Relaxed structures: AgAlGeO4

In AgAlGeO4, every Al atom was replaced by Sc, Ga or In. Each began in the structure of AgAlGeO4, and the atoms and the lattice relaxed within its symmetry.

AgScGeO4 (I-4), relaxed in PBEsol:
{"group": "I-4", "cell": {"a": 5.182, "c": 8.352}, "sites": [["Ag", "2a", 0, 0, 0], ["Ge", "2d", 0, 0.5, 0.75], ["O", "8g", 0.1627, 0.2757, 0.6281], ["Sc", "2b", 0, 0, 0.5]]}

AgScGeO4 (I-4), held on the lattice of AgAlGeO4, relaxed in r2SCAN:
{"group": "I-4", "cell": {"a": 5.059, "c": 7.826}, "sites": [["Ag", "2a", 0, 0, 0], ["Ge", "2d", 0, 0.5, 0.75], ["O", "8g", 0.18, 0.2675, 0.6359], ["Sc", "2b", 0, 0, 0.5]]}

AgScGeO4 (I-4), held on the lattice of AgAlGeO4, relaxed in PBEsol:
{"group": "I-4", "cell": {"a": 5.021, "c": 7.876}, "sites": [["Ag", "2a", 0, 0, 0], ["Ge", "2d", 0, 0.5, 0.75], ["O", "8g", 0.1842, 0.2661, 0.6357], ["Sc", "2b", 0, 0, 0.5]]}
